Sr3CuCrO6 (C2/c)

The starting structure is that of Sr3CuRhO6 (C2/c), with Rh replaced by Cr.

VASP relaxed the atoms and the lattice in PBE+U, with PBE PAW potentials (O, Cr_pv, Cu, Sr_sv), a 520 eV cutoff, Gaussian smearing of 0.05 eV, U = 3.7 eV on Cr d and 4×4×4 k-points along the computed cell's own vectors. r2SCAN was run once at that geometry, with no U, from the same starting spins. Its potential for Cr has the 3p shell in the core. The spins are collinear and spin–orbit coupling is left out, so no moment has an orbital part. An atom's moment is the part within a sphere round it, so the atoms' moments needn't add up to the cell's. In a test, such moments on V to Ni lay typically 0.2 to 0.4 μB from measured ordered moments. In a test, a search of spin orders like the one below ended with antiparallel spins for three in four known antiferromagnets, and with parallel ones for seven in eight ferromagnets.

Computing times, on virtual CPUs of a shared Intel Xeon server
Method | k-points | Work | Runs | Total CPU time
PBE+U (VASP) | 4×4×4 | 1 cell of 22 atoms, relaxed | 8 | 8 h
r2SCAN (VASP) | 4×4×4 | 1 cell of 22 atoms, fixed geometry | 1 | 2.4 h
A total includes any relaxation, mostly from another method's geometry, and further runs for band edges, spin states, other properties or references, whose cells and meshes can differ.

The PBE+U formation energy is against the pure elements, each relaxed by the same method but with no U on Cr. It includes the fitted corrections of Wang et al. (2021) that the Materials Project uses: −0.687 eV for each O and −1.999 eV for each Cr. In a test on known compounds, such values lay typically 0.05 eV per atom from measured enthalpies, and over 0.18 in one case of ten. It doesn't show whether the crystal is stable against other compounds.

The crystal is monoclinic (C2/c). Its 22-atom cell in extended XYZ format, in Å:
22
Lattice="4.6871 -4.9644 -0.0617 4.6871 4.9644 -0.0617 -0.2937 0 6.6475" pbc="T T T"
O 5.16 -1.688 0.137
O 4.067 -1.688 3.064
O 3.921 1.688 6.387
O 5.013 1.688 3.46
O 7.914 -0.702 0.338
O 1.313 -0.702 2.862
O 1.167 0.702 6.186
O 7.767 0.702 3.662
O 6.339 -1.87 4.655
O 2.594 -1.87 5.193
O 6.486 1.87 1.331
O 2.741 1.87 1.869
Cr 2.344 2.482 -0.031
Cr 2.197 -2.482 3.293
Cu 4.614 1.93 1.6
Cu 4.467 -1.93 4.924
Sr 4.614 -4.034 1.6
Sr 4.467 4.034 4.924
Sr 2.751 0.75 4.133
Sr 6.183 0.75 5.714
Sr 6.33 -0.75 2.391
Sr 2.898 -0.75 0.81

Spin moments in μB, in the same order of atoms:
PBE+U: −0.01 0.01 −0.01 0.01 −0.01 0.01 −0.01 0.01 −0.02 0.02 0.02 −0.02 2.89 −2.89 0.00 0.00 0.00 0.00 0.00 0.00 0.00 0.00
r2SCAN: 0.00 0.00 0.00 0.00 0.00 0.00 0.00 0.00 0.01 −0.01 −0.01 0.01 −2.71 2.70 0.02 0.02 0.00 0.00 0.00 0.00 0.00 0.00

Net spin moment of the 22-atom cell: PBE+U gives 0.00 μB, r2SCAN gives 0.06 μB
Formation energy: PBE+U gives −2.497 eV/atom
Volume: PBE+U gives 14.05 Å³ per atom

In PBE+U the state given has antiparallel spins that cancel, and a gap at the computed k-points. Its spins started with sizes of 4 μB on Cr. The crystal was first relaxed from a start with parallel spins, and one other pattern of signs was then tried at that geometry. That lay 1 meV per atom of Cr below the first state, so it was relaxed in its turn and is the one given. The first had parallel spins, with a net moment of 6.00 μB for this cell. So small a difference leaves the true order open. The relaxation kept the symmetry of the atoms and their starting spins. Any distortions of under 0.02 Å were then averaged out.